Relaxed structures: FeB

Biaxial strain was applied to FeB in the (001) plane. Positive strain is tensile. The atoms and the rest of the lattice relaxed, so that the only stress is the imposed one.

FeB (Pnma), -1.2% biaxial strain in the (001) plane, spin-polarized, relaxed in PBE (VASP):
{"group": "Pnma", "cell": {"a": 5.345, "b": 2.911, "c": 4.035}, "sites": [["B", "4c", 0.0348, 0.25, 0.881], ["Fe", "4c", 0.1772, 0.25, 0.3782]]}

FeB (Pnma), +1.2% biaxial strain in the (001) plane, spin-polarized, relaxed in PBE (VASP):
{"group": "Pnma", "cell": {"a": 5.475, "b": 2.982, "c": 3.96}, "sites": [["B", "4c", 0.0342, 0.25, 0.8812], ["Fe", "4c", 0.1783, 0.25, 0.3805]]}

FeB (Pnma), +2.4% biaxial strain in the (001) plane, spin-polarized, relaxed in PBE (VASP):
{"group": "Pnma", "cell": {"a": 5.54, "b": 3.017, "c": 3.928}, "sites": [["B", "4c", 0.0337, 0.25, 0.8814], ["Fe", "4c", 0.1788, 0.25, 0.3813]]}

FeB (Pnma), +2.4% biaxial strain in the (001) plane, other dimensions held, spin-polarized, relaxed in PBE (VASP):
{"group": "Pnma", "cell": {"a": 5.54, "b": 3.017, "c": 3.995}, "sites": [["B", "4c", 0.0339, 0.25, 0.8824], ["Fe", "4c", 0.1786, 0.25, 0.3808]]}
